Relaxed structures: FeBiO4

One point defect at a time was put into FeBiO4: O vacancy (4-fold site); Bi-on-Fe antisite; O interstitial. The perfect cell has 24 atoms. Its lattice was held, and the atoms relaxed.

A neutral Bi-on-Fe antisite in FeBiO4 (Cmmm), 24-atom cell, spin-polarized, relaxed in r2SCAN:
{"group": "Immm", "cell": {"a": 6.63, "b": 6.788, "c": 12.909}, "sites": [["Bi", "2d", 0, 0.5, 0], ["Bi", "4i", 0, 0, 0.1299], ["Bi", "4i", 0, 0, 0.3739], ["Fe", "2b", 0, 0.5, 0.5], ["Fe", "4j", 0, 0.5, 0.2596], ["O", "4g", 0, 0.1902, 0], ["O", "4h", 0, 0.2008, 0.5], ["O", "8l", 0, 0.2076, 0.252], ["O", "8m", 0.1869, 0.5, 0.3784], ["O", "8m", 0.1905, 0.5, 0.1374]]}

A neutral Bi-on-Fe antisite in FeBiO4 (Cmmm), 24-atom cell, spin-polarized, relaxed in PBEsol (doubtful):
{"group": "Immm", "cell": {"a": 6.611, "b": 6.673, "c": 12.879}, "sites": [["Bi", "2d", 0, 0.5, 0], ["Bi", "4i", 0, 0, 0.1258], ["Bi", "4i", 0, 0, 0.3671], ["Fe", "2b", 0, 0.5, 0.5], ["Fe", "4j", 0, 0.5, 0.2605], ["O", "4e", 0.2192, 0, 0], ["O", "4f", 0.1906, 0, 0.5], ["O", "8l", 0, 0.3187, 0.1446], ["O", "8l", 0, 0.3304, 0.3796], ["O", "8m", 0.2298, 0, 0.2433]]}

A neutral O interstitial in FeBiO4 (Cmmm), 24-atom cell, spin-polarized, relaxed in r2SCAN:
25
Lattice="0 6.7881 0 -6.6299 0 0 3.315 -3.3941 6.4544" pbc="T T T"
Bi -3.314 3.381 0.04
O -1.219 3.387 0.036
Bi -6.328 -0.018 0.056
O -4.28 -0.027 0.086
O -5.414 3.396 0.055
O -1.977 6.436 0.578
O 0.03 1.413 1.616
Fe 0.011 3.421 1.594
O -3.287 1.865 1.675
O -3.393 4.819 1.746
O 0.135 5.391 1.694
Fe -3.319 -0.051 1.791
Bi -0.027 0.065 3.241
O -1.218 3.363 3.247
O 1.183 3.366 3.245
O -4.534 0.006 3.281
O -2.158 0.01 3.252
Bi -3.352 3.331 3.291
Fe -0.063 3.434 4.701
O -0.147 -1.339 4.778
O -3.125 -2.015 4.879
Fe -3.322 -0.045 4.917
O -0.011 1.434 4.863
O -3.273 1.97 4.935
O 1.299 -2.949 5.896

A neutral O interstitial in FeBiO4 (Cmmm), 24-atom cell, spin-polarized, relaxed in PBEsol (doubtful):
25
Lattice="0 6.6113 0 -6.6735 0 0 3.3367 -3.3057 6.4396" pbc="T T T"
Bi -3.355 3.086 0.018
O -1.118 3.333 0.034
O -5.558 3.534 0.013
O -4.223 0.163 0.069
Bi -6.259 6.294 0.058
O -1.938 -0.209 0.647
O 0.175 1.51 1.441
Fe -0.01 3.301 1.58
O -3.504 4.745 1.629
Fe -3.344 -0.031 1.828
O -3.34 1.782 1.813
O 0.024 5.073 1.813
O -1.167 3.078 3.147
Bi -0.056 0.299 3.234
O 1.124 3.203 3.225
O -2.251 -0.117 3.305
Bi -3.359 3.423 3.289
O -4.537 -0.133 3.36
O -0.227 -1.462 4.602
Fe 0.009 3.373 4.706
O -3.386 1.774 4.755
Fe -3.365 -0.047 4.898
O -3.152 -1.831 4.986
O 0.018 1.571 4.992
O 1.359 -2.817 5.899
